Computed properties of Mo3GeSi5 (Cm)

Mo3GeSi5 was derived from W3GeSi5 (Cm; itself made from WSi2 by substitution) by replacing W by Mo.

GPAW relaxed the cell in PBEsol, with GPAW's PBE PAW data sets, plane waves to 500 eV, Gaussian smearing of 0.1 eV. A copy was also relaxed with the machine-learned potential PET-OMAD-S.

Computing times, on virtual CPUs of a shared server
Method | k-points | One run
PBEsol (GPAW) | 11×11×4 | 2.4 min on 6 CPUs
rSCAN (VASP) | 11×11×4 | not given
PET-OMAD-S | n/a | under 1 s on 1 CPU
One run is the wall time to compute the 9-atom cell from scratch, at fixed geometry with those k-points, plus any analysis of its bands, orbitals and charges, which differs between methods.

The density of states is a broadened average over interpolated bands, and can be 20% or more from the value at the Fermi level itself.

Monoclinic, Cm (No. 8), with a = 8.515 Å, b = 3.211 Å, c = 9.641 Å, β = 112.2°
Si 2a (0.336, 0, 0.108), 2a (0.338, 0, 0.450), 2a (0.665, 0, 0.555), 2a (0.334, 0, 0.778), 2a (0.664, 0, 0.887)
Ge 2a (0.666, 0, 0.223)
Mo 2a (0.998, 0, 0.996), 2a (0.000, 0, 0.336), 2a (0.000, 0, 0.667)

Property | Method and value
Formation energy (eV/atom) | PBEsol gives −0.529, PET-OMAD-S gives −0.530
Volume per atom (Å³) | PBEsol gives 13.56, PET-OMAD-S gives 13.53
Bulk modulus (GPa) | PET-OMAD-S gives 196
Density of states within 0.4 eV of E_F (states/eV per atom) | PBEsol gives 0.14

It has no band gap in PBEsol, and the states at the Fermi level are mainly Mo d.

At 0 K, PET-OMAD-S finds no imaginary vibration in a supercell of 36 atoms.